Relaxed structures: CdZn2Te3

In CdZn2Te3, one Cd atom in 6 was replaced by Cu, Hg or Tl. All runs used one cell of 36 atoms, in which the atoms and the lattice relaxed.

CdZn2Te3 (Cc), relaxed in PBEsol:
{"group": "Cc", "cell": {"a": 7.592, "b": 13.18, "c": 7.579, "beta": 109.26}, "sites": [["Cd", "4a", 0, 0.086, 0.0003], ["Te", "4a", 0.3645, 0.4078, 0.1106], ["Te", "4a", 0.3673, 0.2406, 0.6291], ["Te", "4a", 0.3903, 0.0819, 0.1307], ["Zn", "4a", 0.4992, 0.2461, 0.9982], ["Zn", "4a", 0.4992, 0.0831, 0.499]]}

Cu substituting for Cd in CdZn2Te3 (Cc), 1 in 6, relaxed in r2SCAN:
36
Lattice="1.2812 -6.5931 7.1612 1.2806 6.5948 7.1629 -10.1633 0.0014 7.1926" pbc="T T T"
Te 0.077 1.22 2.825
Cd -1.269 -1.136 3.581
Te -5.216 1.084 6.217
Te -1.198 3.431 6.253
Te -1.218 -1.226 6.384
Cd -2.556 1.131 7.147
Zn -2.594 -3.351 7.182
Zn -6.329 -1.144 7.173
Te -2.467 -3.414 9.846
Te -6.443 -1.075 9.828
Te 1.191 -1.081 9.796
Te -6.27 3.172 9.842
Te 1.359 3.169 9.808
Te -2.652 5.499 9.844
Te -2.491 1.216 9.962
Zn -3.851 -5.496 10.722
Zn -7.582 -3.287 10.733
Zn 0.016 -3.242 10.766
Cd -3.805 -1.128 10.829
Zn -7.578 1.098 10.846
Zn 0.017 1.093 10.758
Zn -3.81 3.328 10.842
Te -7.534 -3.175 13.397
Te -0.092 1.079 13.414
Te -7.526 1.084 13.489
Te -3.822 3.265 13.494
Te -7.561 5.381 13.537
Te -3.848 -1.048 13.631
Zn -5.046 -3.29 14.341
Zn -8.844 -1.054 14.329
Zn -1.317 -1.094 14.343
Cu -5.068 1.138 14.335
Zn -8.848 3.207 14.338
Cd -8.871 -5.457 14.368
Te -5.013 1.231 16.919
Cd -6.294 -1.075 17.883

Cu substituting for Cd in CdZn2Te3 (Cc), 1 in 6, relaxed in PBEsol:
36
Lattice="1.2662 -6.5321 7.099 1.2651 6.533 7.1 -10.077 0.0014 7.136" pbc="T T T"
Te 0.074 1.204 2.798
Cd -1.261 -1.125 3.552
Te -5.169 1.075 6.168
Te -1.192 3.397 6.199
Te -1.211 -1.211 6.328
Zn -2.579 -3.317 7.12
Zn -6.27 -1.132 7.115
Cd -2.536 1.12 7.089
Te -6.389 -1.067 9.747
Te 1.179 -1.072 9.709
Te 1.341 3.142 9.721
Te -2.454 -3.381 9.76
Te -6.221 3.146 9.76
Te -2.632 5.447 9.758
Te -2.477 1.2 9.877
Zn -3.825 -5.446 10.634
Zn -7.519 -3.261 10.648
Zn 0.008 -3.214 10.671
Cd -3.777 -1.12 10.739
Zn 0.012 1.082 10.666
Zn -7.516 1.087 10.759
Zn -3.782 3.299 10.754
Te -7.474 -3.148 13.287
Te -0.097 1.069 13.299
Te -7.455 1.075 13.379
Te -3.803 3.223 13.382
Te -7.501 5.333 13.424
Te -3.828 -1.027 13.515
Cd -8.8 -5.407 14.249
Zn -5.006 -3.257 14.22
Zn -1.313 -1.085 14.217
Zn -8.77 -1.042 14.209
Cu -5.031 1.128 14.214
Zn -8.779 3.176 14.217
Te -4.98 1.213 16.765
Cd -6.247 -1.065 17.737

Hg substituting for Cd in CdZn2Te3 (Cc), 1 in 6, relaxed in r2SCAN:
36
Lattice="1.3086 -6.65 7.2187 1.3089 6.6497 7.2183 -10.1808 -0.0005 7.2131" pbc="T T T"
Te 0.058 1.229 2.812
Cd -1.259 -1.146 3.604
Te -5.184 1.088 6.272
Te -1.178 3.454 6.286
Te -1.203 -1.23 6.42
Zn -2.517 -3.38 7.23
Zn -6.351 -1.106 7.224
Zn 1.31 -1.107 7.228
Cd -2.52 1.144 7.214
Zn 1.312 3.272 7.233
Te -2.437 -3.454 9.894
Te -6.444 -1.09 9.88
Te 1.215 -1.088 9.884
Te -6.267 3.196 9.893
Te 1.394 3.194 9.896
Te -2.615 5.562 9.882
Te -2.463 1.229 10.029
Zn -3.778 -5.544 10.832
Zn -7.607 -3.272 10.836
Zn 0.052 -3.272 10.84
Cd -3.781 -1.144 10.822
Zn -7.608 1.104 10.828
Zn 0.049 1.105 10.834
Zn -3.778 3.377 10.837
Te -7.528 -3.196 13.502
Te -7.715 1.087 13.484
Te -0.046 1.087 13.492
Te -3.694 3.46 13.5
Te -3.722 -1.234 13.634
Te -7.554 5.419 13.636
Cd -8.871 -5.506 14.429
Zn -5.039 -3.377 14.448
Zn -1.213 -1.105 14.443
Hg -5.047 1.15 14.427
Te -4.983 1.228 17.254
Cd -6.302 -1.146 18.038

Hg substituting for Cd in CdZn2Te3 (Cc), 1 in 6, relaxed in PBEsol:
36
Lattice="1.2948 -6.5908 7.1573 1.295 6.5905 7.157 -10.0954 -0.0003 7.1558" pbc="T T T"
Te 0.055 1.214 2.787
Cd -1.25 -1.135 3.575
Te -5.139 1.08 6.221
Te -1.172 3.42 6.232
Te -1.197 -1.215 6.364
Cd 1.295 -5.457 7.155
Zn -2.499 -3.348 7.169
Zn -6.296 -1.095 7.165
Cd -2.501 1.134 7.155
Zn 1.296 3.244 7.171
Te -2.421 -3.42 9.81
Te -6.389 -1.081 9.799
Te 1.204 -1.079 9.8
Te -6.219 3.171 9.812
Te 1.376 3.169 9.812
Te -2.593 5.511 9.799
Te -2.447 1.215 9.943
Zn -3.747 -5.495 10.742
Zn -7.547 -3.244 10.748
Zn 0.046 -3.244 10.748
Cd -3.751 -1.134 10.732
Zn -7.545 1.094 10.739
Zn 0.047 1.095 10.743
Zn -3.751 3.346 10.747
Te -7.469 -3.171 13.391
Te -7.649 1.079 13.373
Te -0.047 1.078 13.378
Te -3.67 3.426 13.387
Te -3.695 -1.219 13.518
Te -7.495 5.375 13.523
Zn -5.002 -3.346 14.328
Zn -8.798 -1.096 14.322
Zn -1.204 -1.094 14.321
Hg -5.008 1.137 14.31
Te -4.948 1.213 17.11
Cd -6.255 -1.135 17.891

Tl substituting for Cd in CdZn2Te3 (Cc), 1 in 6, spin-polarized, relaxed in r2SCAN:
36
Lattice="1.3216 -6.6883 7.2423 1.3226 6.6868 7.2407 -10.2203 -0.0016 7.2244" pbc="T T T"
Te 0.036 1.235 2.787
Cd -1.264 -1.15 3.614
Te -5.181 1.088 6.312
Te -1.171 3.466 6.3
Te -1.201 -1.235 6.438
Zn -2.488 -3.395 7.242
Zn -6.375 -1.088 7.249
Cd -2.509 1.151 7.246
Zn 1.295 -1.129 7.27
Zn 1.305 3.301 7.271
Te -2.434 -3.484 9.907
Te -6.471 -1.096 9.913
Te 1.227 -1.093 9.929
Te -6.29 3.211 9.927
Te 1.412 3.214 9.939
Te -2.608 5.612 9.884
Te -2.467 1.239 10.065
Cd -3.784 -1.161 10.815
Zn -7.67 1.11 10.821
Zn -3.774 3.421 10.829
Zn -3.765 -5.574 10.891
Zn -7.641 -3.275 10.899
Zn 0.061 -3.294 10.868
Zn 0.058 1.115 10.862
Te -7.903 1.086 13.467
Te -0.032 1.092 13.518
Te -3.609 3.624 13.479
Te -7.55 -3.205 13.566
Te -3.644 -1.389 13.618
Te -7.573 5.437 13.691
Cd -8.902 -5.541 14.435
Tl -5.048 1.152 14.435
Zn -5.049 -3.436 14.499
Zn -1.168 -1.121 14.47
Te -4.989 1.233 17.446
Cd -6.326 -1.174 18.113

Tl substituting for Cd in CdZn2Te3 (Cc), 1 in 6, spin-polarized, relaxed in PBEsol (doubtful):
36
Lattice="1.3072 -6.6291 7.179 1.3058 6.6279 7.1782 -10.1316 0.0006 7.1675" pbc="T T T"
Te 0.033 1.221 2.767
Cd -1.256 -1.137 3.587
Te -1.165 3.429 6.249
Te -5.134 1.078 6.257
Te -1.194 -1.219 6.383
Cd 1.3 -5.49 7.154
Zn -2.47 -3.364 7.183
Zn -6.328 -1.072 7.194
Zn 1.287 -1.119 7.208
Cd -2.491 1.139 7.188
Zn 1.29 3.277 7.211
Te -2.419 -3.448 9.825
Te -6.416 -1.083 9.834
Te 1.213 -1.084 9.845
Te -6.244 3.188 9.846
Te -2.589 5.562 9.804
Te 1.388 3.192 9.855
Te -2.453 1.226 9.981
Cd -3.756 -1.149 10.724
Zn -7.603 1.103 10.74
Zn -3.75 3.39 10.739
Zn -3.738 -5.524 10.794
Zn 0.054 -3.266 10.778
Zn -7.58 -3.246 10.804
Zn 0.053 1.105 10.769
Te -7.491 -3.18 13.448
Te -7.822 1.083 13.367
Te -0.039 1.084 13.403
Te -3.59 3.597 13.368
Te -3.616 -1.386 13.501
Te -7.518 5.401 13.571
Zn -1.158 -1.11 14.349
Tl -4.989 1.133 14.293
Zn -5.018 -3.411 14.378
Te -4.957 1.224 17.274
Cd -6.277 -1.155 17.956
